CoIrGe2Si2 (R-3m)

This crystal was built from CoNiGe2Si2 (R-3m; itself made from CoNiSi4 by substitution) by replacing Ni by Ir.

How was it computed?
Structure relaxed by PBEsol in the program VASP. Relaxed separately: the machine-learned potential SevenNet-l3i5.

Computing times, on virtual CPUs of a shared server
Method | k-points | One run
PBEsol (VASP) | 12×12×12 | 4.5 min on 1 CPU
SevenNet-l3i5 | n/a | under 1 s on 1 CPU
One run is the wall time to compute the 6-atom cell from scratch, at fixed geometry with those k-points, plus any analysis of its bands, orbitals and charges, which differs between methods.

The density of states is a broadened average over interpolated bands, and can be 20% or more from the value at the Fermi level itself. The properties listed below are for a state with no moment on Co.

Where are the atoms?
Trigonal, R-3m (No. 166, hexagonal axes), with a = 3.917 Å, c = 20.087 Å
Si 6c (0, 0, 0.3695)
Co 3a (0, 0, 0)
Ir 3b (0, 0, 1/2)
Ge 6c (0, 0, 0.1146)

What is known of its stability?
At 0 K, SevenNet-l3i5 finds no imaginary vibration in a supercell of 24 atoms.

What does the calculation predict?
Formation energy (eV/atom): PBEsol gives −0.347, SevenNet-l3i5 gives −0.304
Volume per atom (Å³): PBEsol gives 14.83, SevenNet-l3i5 gives 15.09
Bulk modulus (GPa): SevenNet-l3i5 gives 145
Density of states at E_F (states/eV per atom): PBEsol gives 0.38

It has no band gap in PBEsol.